Relaxed structures: RuNiGe2

In RuNiGe2, one Ru atom in 8 was replaced by Ir or Pt. All runs used one cell of 32 atoms, in which the atoms and the lattice relaxed.

RuNiGe2 (Pmn21), relaxed in r2SCAN (VASP):
{"group": "Pmn2_1", "cell": {"a": 3.166, "b": 5.59, "c": 6.372}, "sites": [["Ge", "2a", 0, 0.0505, 0.436], ["Ge", "2a", 0, 0.5637, 0.0639], ["Ni", "2a", 0, 0.2511, 0.8004], ["Ru", "2a", 0, 0.7457, 0.6997]]}

Ir substituting for Ru in RuNiGe2 (Pmn21), 1 in 8, relaxed in r2SCAN (VASP):
32
Lattice="-6.399 5.5658 -0.0023 6.399 5.5658 -0.0023 0 5.5684 -6.3638" pbc="T T T"
Ge -3.198 7.997 -5.951
Ge 0 7.988 -5.953
Ge 3.198 7.997 -5.951
Ge 0 13.557 -5.922
Ru -4.802 9.723 -5.096
Ru -1.588 9.715 -5.096
Ru 1.588 9.715 -5.096
Ru 4.802 9.723 -5.096
Ni -1.595 6.967 -4.451
Ni 1.595 6.967 -4.451
Ni -1.593 12.531 -4.457
Ni 1.593 12.531 -4.457
Ge 0 5.287 -3.616
Ge 0 10.841 -3.593
Ge -3.197 10.86 -3.614
Ge 3.197 10.86 -3.614
Ge -4.806 8.719 -2.768
Ge -1.621 8.713 -2.772
Ge 1.621 8.713 -2.772
Ge 4.806 8.719 -2.768
Ru -3.235 6.981 -1.917
Ir 0 6.977 -1.902
Ru 3.235 6.981 -1.917
Ru 0 12.548 -1.92
Ni -3.203 4.168 -1.273
Ni 0 4.181 -1.259
Ni 3.203 4.168 -1.273
Ni 0 9.709 -1.268
Ge -4.809 5.837 -0.423
Ge -1.635 5.845 -0.413
Ge 1.635 5.845 -0.413
Ge 4.809 5.837 -0.423

Ir substituting for Ru in RuNiGe2 (Pmn21), 1 in 8, relaxed in PBEsol (VASP):
32
Lattice="-6.3098 5.5952 -0.0029 6.3098 5.5952 -0.0029 0 5.5985 -6.3284" pbc="T T T"
Ge -3.153 8.035 -5.922
Ge 0 8.025 -5.929
Ge 3.153 8.035 -5.922
Ge 0 13.625 -5.896
Ru -4.735 9.769 -5.083
Ru -1.566 9.761 -5.081
Ru 1.566 9.761 -5.081
Ru 4.735 9.769 -5.083
Ni -1.569 7.002 -4.409
Ni 1.569 7.002 -4.409
Ni -1.57 12.594 -4.415
Ni 1.57 12.594 -4.415
Ge 0 5.31 -3.594
Ge -3.154 10.919 -3.594
Ge 0 10.901 -3.571
Ge 3.154 10.919 -3.594
Ge -4.738 8.769 -2.758
Ge -1.599 8.769 -2.764
Ge 1.599 8.769 -2.764
Ge 4.738 8.769 -2.758
Ru -3.177 7.023 -1.92
Ir 0 7.02 -1.911
Ru 3.177 7.023 -1.92
Ru 0 12.62 -1.926
Ni -3.157 4.193 -1.248
Ni 0 4.206 -1.234
Ni 3.157 4.193 -1.248
Ni 0 9.766 -1.243
Ge -4.742 5.868 -0.423
Ge -1.609 5.873 -0.406
Ge 1.609 5.873 -0.406
Ge 4.742 5.868 -0.423

Pt substituting for Ru in RuNiGe2 (Pmn21), 1 in 8, relaxed in r2SCAN (VASP):
32
Lattice="-6.5134 5.5467 0.0043 6.5134 5.5467 0.0043 0 5.5419 -6.3105" pbc="T T T"
Ge -3.24 7.96 -5.891
Ge 0 7.956 -5.877
Ge 3.24 7.96 -5.891
Ge 0 13.499 -5.817
Ru -1.613 9.677 -5.052
Ru 1.613 9.677 -5.052
Ru -4.876 9.678 -5.047
Ru 4.876 9.678 -5.047
Ni -1.622 6.929 -4.395
Ni 1.622 6.929 -4.395
Ni -1.629 12.479 -4.417
Ni 1.629 12.479 -4.417
Ge 0 5.259 -3.621
Ge -3.248 10.826 -3.584
Ge 0 10.786 -3.555
Ge 3.248 10.826 -3.584
Ge -4.913 8.701 -2.73
Ge -1.694 8.659 -2.726
Ge 1.694 8.659 -2.726
Ge 4.913 8.701 -2.73
Pt 0 6.95 -1.88
Ru -3.394 6.963 -1.901
Ru 3.394 6.963 -1.901
Ru 0 12.509 -1.89
Ni -3.263 4.156 -1.259
Ni 3.263 4.156 -1.259
Ni 0 4.201 -1.233
Ni 0 9.641 -1.25
Ge -4.922 5.807 -0.423
Ge -1.72 5.845 -0.428
Ge 1.72 5.845 -0.428
Ge 4.922 5.807 -0.423

Pt substituting for Ru in RuNiGe2 (Pmn21), 1 in 8, relaxed in PBEsol (VASP):
32
Lattice="-6.45 5.5568 0.0032 6.45 5.5568 0.0032 0 5.5533 -6.2756" pbc="T T T"
Ge -3.207 7.972 -5.861
Ge 0 7.969 -5.852
Ge 3.207 7.972 -5.861
Ge 0 13.519 -5.787
Ru -4.827 9.689 -5.032
Ru -1.596 9.689 -5.035
Ru 1.596 9.689 -5.035
Ru 4.827 9.689 -5.032
Ni -1.606 6.938 -4.357
Ni 1.606 6.938 -4.357
Ni -1.615 12.497 -4.379
Ni 1.615 12.497 -4.379
Ge 0 5.267 -3.604
Ge -3.218 10.845 -3.568
Ge 3.218 10.845 -3.568
Ge 0 10.809 -3.535
Ge -4.865 8.723 -2.717
Ge -1.677 8.682 -2.715
Ge 1.677 8.682 -2.715
Ge 4.865 8.723 -2.717
Ru -3.356 6.982 -1.901
Pt 0 6.971 -1.887
Ru 3.356 6.982 -1.901
Ru 0 12.541 -1.894
Ni -3.232 4.169 -1.238
Ni 0 4.217 -1.212
Ni 3.232 4.169 -1.238
Ni 0 9.663 -1.229
Ge -4.875 5.816 -0.424
Ge 4.875 5.816 -0.424
Ge -1.7 5.854 -0.426
Ge 1.7 5.854 -0.426
